Computed properties of Lu2FeO4 (I4/mmm)

This crystal was built from La2CuO4 (Cmce) by replacing Cu by Fe, then replacing La by Lu.

We optimised the atoms and lattice with plane-wave PBEsol in VASP, keeping the symmetry. For comparison we relaxed it with the machine-learned potential SevenNet-l3i5, r2SCAN (VASP) and rMS-RPBEl (VASP).

Computing times, on virtual CPUs of a shared Intel Xeon server
Method | k-points | One run
PBEsol (VASP) | 10×10×10 | 1.9 min on 6 CPUs
r2SCAN (VASP) | 10×10×10 | 2.9 min on 16 CPUs
rMS-RPBEl (VASP) | 10×10×10 | 4.1 min on 16 CPUs
SevenNet-l3i5 | n/a | 1 s on 1 CPU
One run is the wall time to compute the 7-atom cell from scratch, at fixed geometry with those k-points, plus any analysis of its bands, orbitals and charges, which differs between methods.

A machine-learned potential finds that this structure, once disturbed, distorts and gains at least 291 meV per atom. PBEsol often misses the gap of magnetic compounds like this one. rMS-RPBEl is a regularised meta-GGA “made simple”, meant for molecules on metals. The density of states is a broadened average over interpolated bands, and can be 20% or more from the value at the Fermi level itself. The spins were started parallel, and another order may lie lower.

The crystal is tetragonal (I4/mmm). Its primitive cell in fractional coordinates:
a, b, c = 3.645, 3.645, 6.474 Å; α, β, γ = 73.65°, 73.65°, 90°
O 0.5 0 0
O 0 0.5 0
O 0.1841 0.1841 0.6318
O 0.8159 0.8159 0.3682
Fe 0 0 0
Lu 0.6379 0.6379 0.7242
Lu 0.3621 0.3621 0.2758

At 0 K, SevenNet-l3i5 finds it unstable, with imaginary vibration at the zone centre (down to 170i cm⁻¹).

Property | PBEsol | SevenNet-l3i5 | r2SCAN | rMS-RPBEl
Formation energy (eV/atom) | −2.562 | n/a | n/a | −2.292
Spin moment per atom (μB) | 0.35 | n/a | 0.47 | 0.35
Volume per atom (Å³) | 11.27 | 12.43 | n/a | 11.67
Density of states at E_F (states/eV per atom) | 0.29 | n/a | 0.25 | 0.28

It has no band gap in PBEsol, and the states at the Fermi level are mainly Fe d. The hybrid HSE06 in the program VASP has no result, as it failed a test of convergence. PBEsol+DMFT in the program w2dynamics has no result, as its Monte Carlo chains stayed in different states.